Relaxed structures: BiGaSO6

In BiGaSO6, every Bi atom was replaced by P or Sb. Each began in the structure of BiGaSO6, and the atoms and the lattice relaxed within its symmetry.

PGaSO6 (P312), unstable to distortion according to a learned potential, relaxed in PBEsol:
{"group": "P312", "cell": {"a": 4.764, "c": 4.347}, "sites": [["Ga", "1d", "1/3", "2/3", 0.5], ["O", "6l", 0.3792, 0.0381, 0.2762], ["P", "1a", 0, 0, 0], ["S", "1f", "2/3", "1/3", 0.5]]}

PGaSO6 (P312), unstable to distortion according to a learned potential, relaxed in r2SCAN+D3(BJ):
{"group": "P312", "cell": {"a": 4.754, "c": 4.346}, "sites": [["Ga", "1d", "1/3", "2/3", 0.5], ["O", "6l", 0.3802, 0.038, 0.2776], ["P", "1a", 0, 0, 0], ["S", "1f", "2/3", "1/3", 0.5]]}

SbGaSO6 (P312), unstable to distortion according to a learned potential, relaxed in PBEsol:
{"group": "P312", "cell": {"a": 4.868, "c": 4.785}, "sites": [["Ga", "1d", "1/3", "2/3", 0.5], ["O", "6l", 0.3947, 0.0403, 0.2956], ["S", "1f", "2/3", "1/3", 0.5], ["Sb", "1a", 0, 0, 0]]}

SbGaSO6 (P312), unstable to distortion according to a learned potential, relaxed in r2SCAN+D3(BJ):
{"group": "P312", "cell": {"a": 4.849, "c": 4.781}, "sites": [["Ga", "1d", "1/3", "2/3", 0.5], ["O", "6l", 0.3942, 0.0402, 0.2966], ["S", "1f", "2/3", "1/3", 0.5], ["Sb", "1a", 0, 0, 0]]}
